Relaxed structures: TaSi4C3Ge2

Hydrostatic pressure was applied to TaSi4C3Ge2. The atoms and the lattice relaxed at each pressure.

TaSi4C3Ge2 (P3m1), at 0.5 GPa, relaxed in rVV10:
{"group": "P3m1", "cell": {"a": 3.057, "c": 18.072}, "sites": [["C", "1a", 0, 0, 0.0093], ["C", "1b", "1/3", "2/3", 0.1492], ["C", "1c", "2/3", "1/3", 0.2899], ["Ge", "1a", 0, 0, 0.4654], ["Ge", "1b", "1/3", "2/3", 0.766], ["Si", "1a", 0, 0, 0.3256], ["Si", "1b", "1/3", "2/3", 0.0432], ["Si", "1b", "1/3", "2/3", 0.6251], ["Si", "1c", "2/3", "1/3", 0.1845], ["Ta", "1a", 0, 0, 0.8918]]}

TaSi4C3Ge2 (P3m1), at 1 GPa, relaxed in rVV10:
{"group": "P3m1", "cell": {"a": 3.053, "c": 18.025}, "sites": [["C", "1a", 0, 0, 0.0092], ["C", "1b", "1/3", "2/3", 0.1493], ["C", "1c", "2/3", "1/3", 0.2903], ["Ge", "1a", 0, 0, 0.4661], ["Ge", "1b", "1/3", "2/3", 0.7653], ["Si", "1a", 0, 0, 0.3261], ["Si", "1b", "1/3", "2/3", 0.0432], ["Si", "1b", "1/3", "2/3", 0.6242], ["Si", "1c", "2/3", "1/3", 0.1847], ["Ta", "1a", 0, 0, 0.8915]]}

TaSi4C3Ge2 (P3m1), at 2 GPa, relaxed in rVV10:
{"group": "P3m1", "cell": {"a": 3.045, "c": 17.94}, "sites": [["C", "1a", 0, 0, 0.009], ["C", "1b", "1/3", "2/3", 0.1496], ["C", "1c", "2/3", "1/3", 0.2911], ["Ge", "1a", 0, 0, 0.4673], ["Ge", "1b", "1/3", "2/3", 0.7642], ["Si", "1a", 0, 0, 0.327], ["Si", "1b", "1/3", "2/3", 0.0431], ["Si", "1b", "1/3", "2/3", 0.6227], ["Si", "1c", "2/3", "1/3", 0.1851], ["Ta", "1a", 0, 0, 0.8908]]}
